Computed properties of CoAgAl2 (Cmme)

This crystal was modelled from IrCuAl2 (Cmme) by replacing Ir by Co, then replacing Cu by Ag.

Structure relaxed by r2SCAN in a DFT program. Relaxed separately: the hybrid HSE06, PBEsol and the machine-learned potential MACE-MPA-0.

Computing times, on virtual CPUs of a shared Intel Xeon server
Method | k-points | One run
r2SCAN | 9×9×7 | 3.1 min on 1 CPU
PBEsol | 9×9×7 | 1.9 min on 1 CPU
r2SCAN+rVV10 | 9×9×7 | 1.7 min on 1 CPU
HSE06 | 7×7×6 | 2.8 min on 4 CPUs
MACE-MPA-0 | n/a | under 1 s on 1 CPU
PBEsol+DMFT (w2dynamics) | 8×8×6 | not given
One run is the wall time to compute the 8-atom cell from scratch, at fixed geometry with those k-points, plus any analysis of its bands, orbitals and charges, which differs between methods. DMFT's k-points and times are for primitive cells, which can have fewer atoms, and one run covers its bands and all the iterations of its loop.

The properties listed below are for a state with no moment on Co. HSE06 tends to make a metal's bands too wide and its moments too large, so a GGA is often nearer to measurement. The density of states is a broadened average over interpolated bands, and can be 20% or more from the value at the Fermi level itself.

{"space_group": "Cmme (No. 67)", "abc_angstrom": [5.211, 8.03, 5.246], "angles": [90, 90, 90], "sites": [["Al", "4b", 0.25, 0, 0.5], ["Al", "4g", 0, 0.25, 0.2047], ["Ag", "4a", 0.25, 0, 0], ["Co", "4g", 0, 0.25, 0.6659]]}

Property | Method and value
Formation energy (eV/atom) | r2SCAN gives −0.168, HSE06 gives −0.088, PBEsol gives −0.266, MACE-MPA-0 gives −0.206
Volume per atom (Å³) | r2SCAN gives 13.72, HSE06 gives 13.68, PBEsol gives 13.63, MACE-MPA-0 gives 14.07
Density of states within 0.4 eV of E_F (states/eV per atom) | r2SCAN gives 0.17, HSE06 gives 0.12, PBEsol gives 0.19

It has no band gap in r2SCAN, and the states at the Fermi level are mainly Co d. It has none in HSE06 either. The force field EAM disagrees on the volume per atom, giving 15.36 Å³. Dynamical mean-field theory (PBEsol+DMFT in w2dynamics; U = 7.3 eV and J = 0.88 eV on Co d) describes the paramagnet at 600 K. Such results depend on U and J. The paramagnet is a Fermi liquid. It has a mass enhancement of 1.3 and no large unscreened d moment.

At 0 K, r2SCAN finds almost no stiffness against one strain, though HSE06 finds no imaginary vibration at the zone centre.